La2GaAl2Si3 (Pm)

La2GaAl2Si3 was derived from La2GaAl5 (Amm2) by replacing 60% of the Al by Si in an ordered pattern.

Method
r2SCAN: meta-GGA DFT (our DFT code), gave the structure
HSE06: hybrid DFT (our DFT code), relaxed for itself
PBEsol: plane-wave DFT (our DFT code), relaxed for itself
PET-MAD-S 1.6: machine-learned potential, relaxed for itself

Computing times, on virtual CPUs of a shared AMD EPYC server
Method | k-points | One run
r2SCAN (our DFT code) | 8×7×7 | 2.3 min on 1 CPU
r2SCAN (VASP) | 8×7×7 | not given
PBEsol (our DFT code) | 8×7×7 | 1.7 min on 1 CPU
r2SCAN (our DFT code, second run) | 8×7×7 | 1.8 min on 1 CPU
HSE12s (our DFT code) | 7×6×6 | 1.9 min on 4 CPUs
HSE06 (our DFT code) | 7×6×6 | 3.7 min on 4 CPUs
PET-MAD-S 1.6 | n/a | under 1 s on 1 CPU
One run is the wall time to compute the 8-atom cell from scratch, at fixed geometry with those k-points, plus any analysis of its bands, orbitals and charges, which differs between methods.

HSE06 tends to make a metal's bands too wide and its moments too large, so a GGA is often nearer to measurement. The density of states is a broadened average over interpolated bands, and can be 20% or more from the value at the Fermi level itself.

Structure
data_La2GaAl2Si3
_symmetry_space_group_name_H-M 'Pm'
_symmetry_Int_Tables_number 6
_cell_length_a 6.503
_cell_length_b 4.512
_cell_length_c 6.509
_cell_angle_alpha 90
_cell_angle_beta 119.25
_cell_angle_gamma 90
loop_
_atom_site_label
_atom_site_fract_x
_atom_site_fract_y
_atom_site_fract_z
Si1 0.6008 0.5 0.7903
Al1 0.4712 0 0.5395
Si2 0.4613 0 0.9333
Si3 0.2164 0.5 0.4045
Al2 0.2086 0.5 0.8013
Ga1 0.0562 0 0.5385
La1 0.9964 0 0.008
La2 0.67 0.5 0.3251

Properties
Method | Formation energy (eV/atom) | Volume per atom (Å³) | Bulk modulus (GPa) | Density of states within 0.4 eV of E_F (states/eV per atom)
r2SCAN | −0.492 | 20.83 | n/a | 0.40
HSE06 | −0.508 | 20.70 | n/a | 0.34
PBEsol | −0.522 | 20.06 | n/a | 0.45
PET-MAD-S 1.6 | −0.510 | 20.60 | 62 | n/a

It has no band gap in r2SCAN. It has none in HSE12s or HSE06 either.

Stability
At 0 K, PBEsol finds no imaginary vibration at the zone centre.